Relaxed structures: Fe2AsBr

In Fe2AsBr, every Br atom was replaced by Cl or I. Each began in the structure of Fe2AsBr, and the atoms and the lattice relaxed within its symmetry.

Fe2AsI (R3m), held on the lattice of Fe2AsBr, spin-polarized, relaxed in PBEsol (VASP):
{"group": "R3m", "cell": {"a": 3.121, "c": 23.547}, "sites": [["As", "3a", 0, 0, 0.3858], ["Fe", "3a", 0, 0, 0.4827], ["Fe", "3a", 0, 0, 0.9924], ["I", "3a", 0, 0, 0.8891]]}
